Relaxed structures from a DFT study of Li on Si's site in Si3N4 (P63/m)

They can include metastable forms and reference structures, such as a clean host or a free molecule. Learned potentials proposed many of the starting structures, and made any amorphous part.

A periodic cell (LiN48Si35, charge +3), relaxed in DD-RSH-CAM:
84
Lattice="3.8028 -6.5866 5.8122 -7.6055 0 5.8122 -3.8028 -6.5866 -5.8122" pbc="T T T"
Li -3.872 -6.443 -5.051
N -2.796 -8.732 -2.168
N -6.178 -6.327 -2.209
N -2.416 -4.518 -2.202
Si -3.642 -9.242 -0.751
Si -6.225 -5.398 -0.753
Si -1.592 -4.934 -0.752
N -4.834 -4.349 -0.82
N -5.198 -8.52 -0.732
N -9.017 -6.768 -0.722
N -1.501 -6.691 -0.738
N -1.398 -1.928 -0.745
N -0.878 -11.11 -0.534
N -0.197 -10.666 0.726
N -2.87 -8.691 0.729
Si -6.015 -8.062 0.732
Si -8.952 -7.709 0.735
Si -1.95 -7.328 0.724
N -6.181 -6.338 0.711
N -2.45 -4.578 0.716
Si -4.058 -3.884 0.681
N -3.847 -2.176 0.68
Si -2.266 -1.543 0.714
N -7.597 -8.745 0.77
N -0.883 -11.112 1.983
Si -2.411 -12.001 2.138
Si -5.385 -11.625 2.182
N -3.779 -10.95 2.164
Si -3.641 -9.245 2.207
N -5.205 -8.512 2.21
N -9.023 -6.771 2.202
N -1.501 -6.693 2.186
Si -6.233 -5.395 2.164
Si 1.403 -5.317 2.237
Si -9.235 -5.047 2.181
Si -1.598 -4.936 2.197
N -7.642 -4.374 2.151
N -4.841 -4.358 2.165
N 0.006 -4.324 2.171
Si -7.349 -2.687 2.199
Si 0.202 -2.611 2.181
N -1.389 -1.932 2.163
Si -0.198 -10.444 3.509
N -0.005 -8.719 3.469
N -6.203 -11.148 3.641
N -2.765 -8.768 3.616
Si 1.578 -8.031 3.615
Si -1.4 -7.708 3.612
N -6.217 -6.314 3.645
N -2.423 -4.535 3.646
Si -4.019 -3.85 3.633
N -6.57 -2.152 3.636
N -3.803 -2.144 3.617
Si -2.221 -1.471 3.625
Si -5.177 -1.117 3.628
Si -6.033 -8.03 3.658
Si -9.005 -7.717 3.656
N 1.419 -6.306 3.651
Si -7.769 -10.453 3.756
N -7.611 -8.728 3.811
Si -5.425 -11.64 5.085
N -3.832 -10.963 5.108
Si -3.548 -9.278 5.068
N -5.106 -8.463 5.079
N -1.418 -6.763 5.063
Si 1.394 -5.403 5.134
Si -6.212 -5.326 5.066
Si -1.595 -5.033 5.09
N 0.018 -4.364 5.104
N -7.601 -4.319 5.098
N -4.811 -4.337 5.109
Si -7.4 -2.607 5.078
N -6.422 -11.365 6.539
N -2.818 -8.707 6.536
Si -5.411 -7.754 6.544
Si -1.398 -7.693 6.528
N 1.437 -6.399 6.535
N -2.422 -4.59 6.55
N -6.64 -2.032 6.539
N -6.123 -6.265 6.559
Si -3.993 -3.869 6.584
N -5.109 -8.466 8.005
N -1.413 -6.759 7.986
N -4.798 -4.325 8.083

A periodic cell (LiN48Si35, charge +2, net moment 1 μB), relaxed in DD-RSH-CAM:
84
Lattice="3.8028 -6.5866 5.8122 -7.6055 0 5.8122 -3.8028 -6.5866 -5.8122" pbc="T T T"
Li -3.841 -6.733 -4.236
N -2.778 -8.716 -2.187
Si -6.007 -8.041 -2.178
N -6.185 -6.3 -2.215
N -2.422 -4.567 -2.182
Si -6.25 -5.351 -0.754
N -4.832 -4.352 -0.82
N -1.419 -1.931 -0.756
Si -3.554 -9.186 -0.707
N -5.151 -8.482 -0.726
N -9.029 -6.75 -0.746
N -1.385 -6.726 -0.74
Si -1.576 -5.008 -0.718
N -0.867 -11.086 -0.519
N -0.192 -11.001 0.701
N -7.592 -8.718 0.744
N -2.668 -8.716 0.725
Si -6.002 -8.025 0.719
Si -8.966 -7.702 0.702
Si -1.203 -7.687 0.72
N -6.219 -6.301 0.7
N -2.434 -4.545 0.712
Si -4.038 -3.879 0.682
N -3.847 -2.165 0.688
Si -2.265 -1.538 0.698
N -0.847 -11.182 1.955
Si -2.472 -12 2.124
N -7.657 -4.319 2.126
Si -5.375 -11.596 2.15
N -3.775 -10.9 2.157
Si -3.567 -9.167 2.158
N -5.167 -8.48 2.169
N -9.109 -6.737 2.16
N -1.392 -6.734 2.173
Si -6.24 -5.352 2.156
Si 1.404 -5.348 2.19
Si -9.212 -5.006 2.201
Si -1.599 -5.021 2.164
N -4.835 -4.344 2.157
N -0.003 -4.344 2.175
Si 0.215 -2.663 2.183
N -1.339 -1.854 2.158
N -0.039 -8.738 3.515
N -6.214 -11.151 3.609
Si -0.169 -10.448 3.55
N -2.814 -8.705 3.643
Si -6.019 -8.014 3.625
Si 1.56 -8.045 3.598
Si -8.997 -7.683 3.641
Si -1.416 -7.68 3.616
N -6.216 -6.293 3.617
N 1.439 -6.308 3.643
N -2.415 -4.545 3.618
Si -4.006 -3.847 3.617
N -6.631 -2.096 3.595
N -3.794 -2.127 3.611
Si -5.197 -1.11 3.599
Si -7.756 -10.429 3.694
N -7.614 -8.718 3.704
Si -5.417 -11.627 5.037
N -3.86 -10.912 5.1
Si -3.661 -9.179 5.089
N -5.268 -8.499 5.099
N -1.395 -6.733 5.068
Si 1.369 -5.417 5.115
Si -6.211 -5.334 5.077
Si -1.577 -5.003 5.067
N -7.604 -4.309 5.07
N -4.814 -4.313 5.086
N 0.04 -4.329 5.095
Si -7.424 -2.602 5.054
N -6.42 -11.262 6.52
N -2.831 -8.683 6.522
Si -6.177 -7.984 6.519
Si -1.415 -7.687 6.516
N 1.413 -6.389 6.529
N -6.147 -6.251 6.538
N -2.41 -4.552 6.527
N -6.643 -2.043 6.532
Si -3.996 -3.852 6.557
N -5.28 -8.514 7.94
Si -3.661 -9.172 7.955
N -1.393 -6.732 7.969
N -4.806 -4.317 8.059

A periodic cell (LiN48Si35, charge +1, net moment 2 μB), relaxed in DD-RSH-CAM:
84
Lattice="3.8028 -6.5866 5.8122 -7.6055 0 5.8122 -3.8028 -6.5866 -5.8122" pbc="T T T"
N -2.819 -8.73 -2.179
N -2.394 -4.515 -2.175
N -6.296 -6.408 -2.148
N -1.116 -11.041 -0.863
Si -3.644 -9.294 -0.762
N -5.207 -8.556 -0.728
N -9.06 -6.731 -0.701
N -1.505 -6.724 -0.741
Si -6.186 -5.433 -0.734
Si -1.588 -4.96 -0.732
N -4.793 -4.404 -0.704
N -1.382 -1.959 -0.726
Li -0.404 -11.728 0.716
N -7.629 -8.758 0.741
N -2.885 -8.715 0.717
Si -6.031 -8.097 0.725
Si -8.996 -7.71 0.733
Si -1.963 -7.357 0.725
N -6.188 -6.369 0.733
N -2.433 -4.622 0.741
Si -4.02 -3.886 0.73
N -3.797 -2.177 0.714
Si -2.217 -1.48 0.727
Si -2.443 -11.999 2.219
Si -5.432 -11.638 2.162
N -3.85 -10.98 2.164
Si -3.629 -9.294 2.2
N -5.2 -8.548 2.183
N -9.055 -6.742 2.183
N -1.492 -6.735 2.187
Si -6.195 -5.428 2.178
Si 1.377 -5.427 2.194
Si -1.586 -4.976 2.213
N -7.562 -4.371 2.204
N -4.812 -4.397 2.184
N 0.009 -4.367 2.17
Si -7.309 -2.669 2.21
Si 0.194 -2.644 2.179
N -1.401 -1.969 2.182
N -1.094 -11.07 2.311
Si -9.136 -5.019 2.256
N 0.003 -8.776 3.531
N -6.227 -11.138 3.618
Si -0.256 -10.507 3.584
N -2.764 -8.762 3.601
Si -6.031 -8.09 3.624
Si 1.579 -8.092 3.634
Si -9.019 -7.735 3.638
Si -1.369 -7.748 3.615
N -6.219 -6.368 3.633
N 1.292 -6.404 3.601
N -2.446 -4.581 3.642
Si -4.035 -3.893 3.644
N -3.83 -2.186 3.644
Si -2.244 -1.515 3.64
Si -5.178 -1.117 3.647
Si -7.873 -10.506 3.667
N -7.626 -8.749 3.718
N -6.552 -2.167 3.667
Si -5.335 -11.601 4.999
N -5.069 -8.48 5.034
Si 1.353 -5.404 5.046
N -3.758 -10.956 5.07
Si -3.51 -9.259 5.062
N -1.431 -6.797 5.069
Si -6.232 -5.428 5.08
Si -1.629 -5.07 5.089
N -7.592 -4.368 5.11
N -4.836 -4.416 5.088
N -0.057 -4.396 5.085
Si -7.391 -2.641 5.098
N -6.11 -10.982 6.537
N -6.681 -9.805 6.543
N -2.756 -8.763 6.541
Si -5.7 -8.057 6.539
Si -1.367 -7.72 6.536
N -6.235 -6.443 6.532
N 1.418 -6.353 6.535
N -2.463 -4.614 6.528
Si -4.034 -3.897 6.536
N -6.605 -2.128 6.551
N -5.056 -8.475 8.039
N -1.438 -6.779 7.993
N -4.83 -4.409 7.961

A periodic cell (LiN48Si35, net moment 3 μB), relaxed in DD-RSH-CAM:
84
Lattice="3.8028 -6.5866 5.8122 -7.6055 0 5.8122 -3.8028 -6.5866 -5.8122" pbc="T T T"
N -2.807 -8.753 -2.178
N -6.214 -6.405 -2.166
N -2.415 -4.628 -2.178
Si -3.993 -3.921 -2.134
N -1.093 -11.038 -0.859
Si -3.591 -9.296 -0.726
N -5.178 -8.567 -0.723
N -9.01 -6.814 -0.737
N -1.441 -6.784 -0.728
Si -6.191 -5.434 -0.724
Si -1.583 -5.062 -0.713
N -4.788 -4.417 -0.684
N -1.395 -1.967 -0.742
Li -0.242 -10.514 0.694
N -7.597 -8.775 0.73
N -2.802 -8.761 0.735
N 0.025 -8.63 0.737
Si -6.01 -8.101 0.723
Si -8.984 -7.753 0.725
Si -1.439 -7.704 0.731
N -6.184 -6.374 0.733
N -2.405 -4.604 0.739
Si -3.989 -3.912 0.75
N -3.803 -2.199 0.709
Si -2.217 -1.509 0.722
Si -2.501 -12.053 2.188
Si -5.417 -11.66 2.168
N -3.83 -10.974 2.169
Si -3.618 -9.261 2.177
N -5.194 -8.549 2.188
N -9.01 -6.82 2.194
N -1.449 -6.78 2.187
Si -6.195 -5.43 2.186
Si 1.417 -5.398 2.19
Si -9.134 -5.105 2.218
Si -1.574 -5.052 2.192
N -7.576 -4.388 2.206
N -4.8 -4.411 2.187
N 0.013 -4.385 2.179
Si -7.391 -2.673 2.18
Si 0.205 -2.67 2.18
N -1.383 -1.974 2.174
N -1.089 -11.054 2.324
N -6.209 -11.199 3.624
N -2.785 -8.779 3.622
N -0.019 -8.797 3.558
Si -6.023 -8.099 3.645
Si 1.579 -8.101 3.608
Si -1.398 -7.74 3.623
N -6.183 -6.37 3.64
N 1.347 -6.407 3.597
N -2.419 -4.612 3.636
Si -3.996 -3.908 3.632
N -6.596 -2.169 3.63
N -3.802 -2.199 3.615
Si -2.21 -1.537 3.637
Si -5.184 -1.169 3.62
Si -7.834 -10.527 3.667
N -7.603 -8.78 3.704
Si -8.999 -7.767 3.652
Si -5.339 -11.686 5.032
N -3.768 -10.978 5.06
Si -3.587 -9.266 5.079
N -5.169 -8.551 5.091
N -1.429 -6.811 5.08
Si -6.202 -5.398 5.081
Si 1.398 -5.421 5.056
Si -1.595 -5.08 5.085
N -7.603 -4.381 5.085
N -4.815 -4.376 5.068
N -0.024 -4.411 5.093
Si -7.408 -2.662 5.082
N -6.077 -11.264 6.536
N -2.786 -8.773 6.536
Si -5.959 -8.022 6.534
Si -1.382 -7.751 6.531
N 1.386 -6.384 6.54
N -6.11 -6.313 6.533
N -2.436 -4.631 6.529
Si -4.006 -3.906 6.529
N -6.601 -2.161 6.535
N -5.175 -8.559 7.978
N -1.405 -6.8 7.983
N -4.796 -4.381 7.969

A periodic cell (LiN48Si35, charge -1, net moment 2 μB), relaxed in DD-RSH-CAM:
84
Lattice="3.8028 -6.5866 5.8122 -7.6055 0 5.8122 -3.8028 -6.5866 -5.8122" pbc="T T T"
N -2.809 -8.747 -2.177
N -6.259 -6.413 -2.155
N -2.393 -4.603 -2.17
N -1.098 -11.027 -0.863
Si -3.595 -9.293 -0.724
N -5.185 -8.569 -0.724
N -9.02 -6.816 -0.735
N -1.436 -6.782 -0.728
Si -6.189 -5.434 -0.737
Si -1.581 -5.053 -0.722
N -4.782 -4.431 -0.694
N -1.39 -1.966 -0.737
Li -0.277 -10.511 0.728
N -7.596 -8.775 0.729
N -2.816 -8.743 0.728
N 0.024 -8.623 0.73
Si -6.005 -8.102 0.728
Si -8.985 -7.751 0.728
Si -1.441 -7.706 0.732
N -6.188 -6.376 0.732
N -2.399 -4.606 0.737
Si -3.989 -3.918 0.73
N -3.803 -2.203 0.714
Si -2.222 -1.496 0.722
Si -2.406 -12.013 2.193
Si -5.401 -11.664 2.168
N -3.827 -10.993 2.166
Si -3.595 -9.291 2.18
N -5.187 -8.561 2.188
N -9.009 -6.817 2.194
N -1.445 -6.782 2.19
Si -6.195 -5.432 2.181
Si 1.418 -5.399 2.195
Si -9.147 -5.098 2.225
Si -1.573 -5.057 2.189
N -7.576 -4.392 2.205
N -4.797 -4.418 2.181
N 0.014 -4.382 2.181
Si -7.394 -2.676 2.181
Si 0.199 -2.664 2.183
N -1.387 -1.968 2.177
N -1.091 -11.047 2.315
N -6.209 -11.203 3.622
Si -0.228 -10.544 3.6
N -2.804 -8.751 3.631
N -0.012 -8.8 3.578
Si -6.016 -8.103 3.641
Si 1.568 -8.108 3.616
Si -1.388 -7.757 3.625
N -6.179 -6.371 3.64
N 1.352 -6.406 3.599
N -2.419 -4.618 3.634
Si -3.994 -3.912 3.625
N -6.594 -2.175 3.632
N -3.807 -2.205 3.616
Si -2.22 -1.522 3.638
Si -5.184 -1.168 3.62
Si -7.83 -10.525 3.669
N -7.602 -8.777 3.698
Si -8.998 -7.763 3.652
Si -5.343 -11.684 5.036
N -3.773 -10.976 5.066
Si -3.588 -9.263 5.08
N -5.172 -8.548 5.093
N -1.427 -6.812 5.079
Si -6.198 -5.4 5.083
Si 1.401 -5.423 5.066
Si -1.592 -5.083 5.086
N -7.593 -4.382 5.093
N -4.807 -4.381 5.067
N -0.024 -4.408 5.087
Si -7.409 -2.662 5.084
N -6.069 -11.242 6.538
N -2.788 -8.774 6.539
Si -5.962 -8.026 6.538
Si -1.38 -7.753 6.531
N 1.373 -6.384 6.534
N -6.104 -6.313 6.536
N -2.436 -4.634 6.529
Si -4.002 -3.906 6.53
N -6.6 -2.162 6.538
N -5.174 -8.556 7.982
N -1.428 -6.81 7.982
N -4.795 -4.379 7.97

A periodic cell (LiN48Si35, charge -2, net moment 1 μB), relaxed in DD-RSH-CAM:
84
Lattice="3.8028 -6.5866 5.8122 -7.6055 0 5.8122 -3.8028 -6.5866 -5.8122" pbc="T T T"
N -2.805 -8.735 -2.187
N -6.239 -6.419 -2.16
N -2.4 -4.609 -2.185
N -1.138 -10.979 -0.87
Si -3.577 -9.295 -0.731
N -5.172 -8.575 -0.726
N -8.984 -6.819 -0.741
N -1.427 -6.784 -0.73
Si -6.192 -5.432 -0.741
Si -1.58 -5.056 -0.745
N -4.773 -4.436 -0.695
N -1.38 -1.964 -0.734
Li -0.234 -10.586 0.729
N -7.59 -8.781 0.726
N -2.816 -8.739 0.727
N 0.025 -8.647 0.73
Si -6 -8.105 0.726
Si -8.973 -7.734 0.725
Si -1.429 -7.716 0.725
N -6.174 -6.381 0.73
N -2.393 -4.61 0.729
Si -3.986 -3.924 0.728
N -3.795 -2.205 0.715
Si -2.214 -1.495 0.722
Si -9.182 -5.073 2.144
Si -2.408 -12.009 2.195
Si -5.407 -11.667 2.189
N -3.832 -10.997 2.161
Si -3.584 -9.298 2.182
N -5.175 -8.562 2.184
N -8.975 -6.82 2.196
N -1.436 -6.788 2.185
Si -6.202 -5.432 2.181
Si 1.423 -5.402 2.194
Si -1.568 -5.063 2.182
N -7.562 -4.396 2.222
N -4.788 -4.426 2.181
N 0.017 -4.383 2.183
Si -7.386 -2.691 2.183
Si 0.212 -2.665 2.176
N -1.379 -1.976 2.174
N -1.132 -10.999 2.324
N -6.219 -11.217 3.636
Si -0.224 -10.544 3.594
N -0.003 -8.796 3.58
N -2.803 -8.742 3.633
Si -6.003 -8.106 3.64
Si 1.578 -8.108 3.618
Si -8.981 -7.754 3.64
Si -1.383 -7.759 3.625
N -6.163 -6.375 3.641
N 1.359 -6.405 3.603
N -2.417 -4.627 3.631
Si -3.993 -3.916 3.625
N -6.583 -2.177 3.635
N -3.793 -2.213 3.612
Si -2.209 -1.526 3.637
Si -5.17 -1.166 3.63
Si -7.825 -10.525 3.678
N -7.589 -8.779 3.701
N -3.758 -10.982 5.046
Si -5.379 -11.659 5.118
Si -3.583 -9.28 5.081
N -5.154 -8.537 5.088
N -1.423 -6.815 5.083
Si -6.199 -5.411 5.086
Si 1.399 -5.413 5.063
Si -1.594 -5.087 5.09
N -7.589 -4.384 5.097
N -4.806 -4.388 5.069
N -0.031 -4.408 5.085
Si -7.397 -2.665 5.085
N -6.085 -11.241 6.538
N -2.778 -8.777 6.54
Si -5.958 -8.056 6.539
Si -1.376 -7.757 6.537
N 1.384 -6.381 6.53
N -6.11 -6.327 6.54
N -2.437 -4.646 6.534
Si -3.997 -3.908 6.532
N -6.587 -2.162 6.536
N -5.154 -8.537 7.993
N -1.421 -6.813 7.987
N -4.792 -4.383 7.968

A periodic cell (LiN48Si35, charge -3), relaxed in DD-RSH-CAM:
84
Lattice="3.8028 -6.5866 5.8122 -7.6055 0 5.8122 -3.8028 -6.5866 -5.8122" pbc="T T T"
N -2.806 -8.738 -2.185
N -6.248 -6.42 -2.158
N -2.402 -4.597 -2.188
N -1.138 -10.986 -0.881
Si -3.572 -9.288 -0.722
N -5.176 -8.57 -0.725
N -8.992 -6.816 -0.742
N -1.45 -6.778 -0.735
Si -6.2 -5.427 -0.739
Si -1.59 -5.065 -0.747
N -4.777 -4.444 -0.685
N -1.376 -1.958 -0.732
Li -0.247 -10.503 0.73
N -7.595 -8.778 0.707
N -2.811 -8.735 0.724
N 0.019 -8.625 0.738
Si -6.002 -8.105 0.731
Si -1.352 -7.754 0.728
Si -8.98 -7.73 0.728
N -6.184 -6.38 0.732
N -2.393 -4.597 0.731
Si -3.987 -3.921 0.731
N -3.8 -2.2 0.737
Si -2.217 -1.494 0.72
Si -9.195 -5.067 2.139
Si -2.409 -12 2.199
Si -5.41 -11.661 2.191
N -3.837 -10.991 2.162
Si -3.575 -9.286 2.173
N -5.173 -8.561 2.183
N -8.986 -6.813 2.194
N -1.464 -6.778 2.193
Si -6.211 -5.432 2.186
Si 1.418 -5.419 2.181
Si -1.574 -5.069 2.184
N -7.568 -4.395 2.221
N -4.791 -4.429 2.182
N 0.015 -4.386 2.183
Si -7.404 -2.685 2.181
Si 0.21 -2.669 2.181
N -1.379 -1.967 2.175
N -1.128 -11.006 2.336
N -6.224 -11.213 3.636
Si -0.227 -10.529 3.604
N -7.597 -8.78 3.615
N -2.802 -8.745 3.633
Si -6.014 -8.117 3.645
Si 1.566 -8.117 3.612
Si -1.382 -7.756 3.62
Si -8.978 -7.75 3.644
N -6.172 -6.379 3.64
N 1.35 -6.409 3.601
N -2.418 -4.613 3.637
Si -3.997 -3.916 3.625
N -6.582 -2.18 3.634
N -3.799 -2.212 3.612
Si -2.214 -1.526 3.639
Si -5.175 -1.164 3.631
Si -7.833 -10.511 3.668
N -0.011 -8.796 3.67
N -3.765 -10.979 5.046
Si -5.388 -11.653 5.12
Si -3.597 -9.27 5.08
N -5.158 -8.539 5.086
N -1.434 -6.807 5.085
Si -6.203 -5.421 5.091
Si 1.398 -5.415 5.058
Si -1.595 -5.081 5.093
N -7.594 -4.387 5.095
N -4.81 -4.386 5.066
N -0.031 -4.405 5.087
Si -7.401 -2.67 5.083
N -6.102 -11.247 6.535
N -2.78 -8.778 6.541
Si -6.05 -8.099 6.538
Si -1.383 -7.754 6.535
N 1.382 -6.377 6.535
N -6.102 -6.33 6.533
N -2.442 -4.636 6.536
Si -4.008 -3.905 6.532
N -6.591 -2.165 6.537
N -5.158 -8.537 7.994
N -1.429 -6.809 7.987
N -4.802 -4.387 7.963

A periodic cell (LiN48Si35, charge +1), relaxed in DD-RSH-CAM:
84
Lattice="3.8028 -6.5866 5.8122 -7.6055 0 5.8122 -3.8028 -6.5866 -5.8122" pbc="T T T"
Li -3.881 -6.465 -5.012
N -2.777 -8.706 -2.175
Si -6.008 -8.041 -2.168
N -6.197 -6.309 -2.196
N -2.426 -4.573 -2.178
N -4.833 -4.359 -0.803
Si -3.546 -9.189 -0.697
N -5.148 -8.487 -0.714
N -9.012 -6.763 -0.736
N -1.377 -6.728 -0.726
Si -6.251 -5.358 -0.742
Si -1.583 -5.013 -0.721
N -1.412 -1.915 -0.739
N -0.867 -11.13 -0.548
N -0.193 -10.71 0.728
N -2.656 -8.718 0.737
Si -5.996 -8.034 0.732
Si -8.948 -7.704 0.724
Si -1.179 -7.688 0.734
N -6.215 -6.309 0.715
N -2.433 -4.549 0.72
Si -4.039 -3.886 0.689
N -3.856 -2.169 0.698
Si -2.275 -1.538 0.72
N -7.583 -8.735 0.751
N -0.87 -11.146 1.998
Si -2.42 -11.99 2.142
N -7.661 -4.329 2.148
Si -5.364 -11.599 2.176
N -3.764 -10.914 2.17
Si -3.56 -9.183 2.168
N -5.164 -8.489 2.183
N -9.012 -6.759 2.183
N -1.387 -6.727 2.188
Si -6.249 -5.358 2.172
Si 1.401 -5.336 2.199
Si -9.233 -5.037 2.19
Si -1.588 -5.01 2.175
N -4.834 -4.353 2.168
N 0.003 -4.317 2.181
Si 0.204 -2.616 2.191
N -1.379 -1.894 2.172
Si -0.19 -10.464 3.539
N -0.042 -8.74 3.533
N -6.208 -11.159 3.629
Si -6.022 -8.03 3.642
Si 1.55 -8.043 3.609
Si -1.415 -7.681 3.629
N -6.205 -6.302 3.633
N 1.425 -6.307 3.646
N -2.413 -4.552 3.632
Si -4.003 -3.854 3.627
N -6.636 -2.097 3.604
N -3.797 -2.137 3.624
Si -5.194 -1.116 3.612
Si -7.77 -10.452 3.729
N -7.61 -8.735 3.73
N -2.821 -8.699 3.657
Si -8.983 -7.688 3.652
Si -5.427 -11.631 5.078
N -3.856 -10.917 5.111
Si -3.667 -9.188 5.102
N -5.276 -8.51 5.122
N -1.4 -6.737 5.084
Si 1.392 -5.402 5.122
Si -6.208 -5.337 5.088
Si -1.569 -5.005 5.082
N -7.605 -4.314 5.081
N -4.808 -4.319 5.098
N 0.041 -4.33 5.106
Si -7.422 -2.608 5.064
N -6.43 -11.393 6.539
N -2.841 -8.685 6.537
Si -6.201 -7.983 6.536
Si -1.423 -7.691 6.53
N 1.428 -6.389 6.538
N -2.402 -4.563 6.544
N -6.644 -2.024 6.531
N -6.14 -6.244 6.55
Si -3.987 -3.865 6.573
Si -3.672 -9.187 7.968
N -5.29 -8.521 7.953
N -1.397 -6.74 7.982
N -4.798 -4.324 8.067

A periodic cell (LiN48Si35, charge +2, atomic moments summing to 0.7 μB), relaxed in r2SCAN:
84
Lattice="3.8028 -6.5866 5.8122 -7.6055 0 5.8122 -3.8028 -6.5866 -5.8122" pbc="T T T"
Li -3.843 -6.714 -4.233
N -2.775 -8.716 -2.192
Si -6.004 -8.043 -2.177
N -6.186 -6.301 -2.214
N -2.428 -4.574 -2.176
Si -6.254 -5.353 -0.752
N -4.839 -4.352 -0.816
N -1.42 -1.942 -0.756
Si -3.543 -9.187 -0.707
N -5.138 -8.475 -0.725
N -9.029 -6.743 -0.743
N -1.378 -6.735 -0.737
Si -1.579 -5.017 -0.715
N -0.88 -11.057 -0.53
N -0.196 -10.964 0.702
N -7.59 -8.72 0.747
N -2.641 -8.74 0.726
Si -5.998 -8.026 0.717
Si -8.964 -7.702 0.701
Si -1.175 -7.71 0.721
N -6.223 -6.303 0.7
N -2.439 -4.549 0.714
Si -4.041 -3.878 0.682
N -3.851 -2.163 0.687
Si -2.264 -1.541 0.699
N -0.859 -11.159 1.964
Si -2.471 -11.994 2.125
N -7.65 -4.316 2.125
Si -5.375 -11.589 2.154
N -3.775 -10.896 2.163
Si -3.558 -9.166 2.158
N -5.157 -8.473 2.165
N -9.105 -6.73 2.155
N -1.383 -6.742 2.172
Si -6.24 -5.354 2.156
Si 1.401 -5.362 2.186
Si -9.209 -4.995 2.199
Si -1.603 -5.029 2.161
N -0.005 -4.354 2.17
N -4.837 -4.343 2.158
Si 0.217 -2.67 2.18
N -1.337 -1.857 2.16
N -0.043 -8.737 3.512
N -6.218 -11.145 3.61
Si -0.18 -10.449 3.553
N -2.821 -8.695 3.648
Si 1.56 -8.053 3.6
Si -6.014 -8.019 3.619
Si -8.997 -7.677 3.635
Si -1.417 -7.677 3.621
N -6.215 -6.297 3.613
N 1.446 -6.315 3.643
N -2.417 -4.547 3.616
Si -4.009 -3.849 3.618
N -6.637 -2.087 3.594
N -3.796 -2.125 3.618
Si -5.199 -1.104 3.599
Si -7.766 -10.427 3.691
N -7.614 -8.714 3.693
Si -5.417 -11.615 5.042
N -3.857 -10.908 5.107
Si -3.666 -9.175 5.092
N -5.281 -8.521 5.098
N -1.39 -6.727 5.07
Si 1.373 -5.412 5.112
Si -6.212 -5.346 5.076
Si -1.573 -4.998 5.066
N -7.604 -4.318 5.073
N -4.815 -4.319 5.089
N 0.043 -4.326 5.089
Si -7.422 -2.607 5.054
N -6.415 -11.223 6.521
N -2.836 -8.67 6.522
Si -6.201 -8.018 6.518
Si -1.416 -7.681 6.517
N 1.421 -6.389 6.527
N -6.151 -6.274 6.535
N -2.407 -4.544 6.526
N -6.638 -2.05 6.529
Si -3.997 -3.855 6.558
N -5.292 -8.541 7.939
Si -3.663 -9.169 7.953
N -1.389 -6.726 7.97
N -4.814 -4.321 8.054
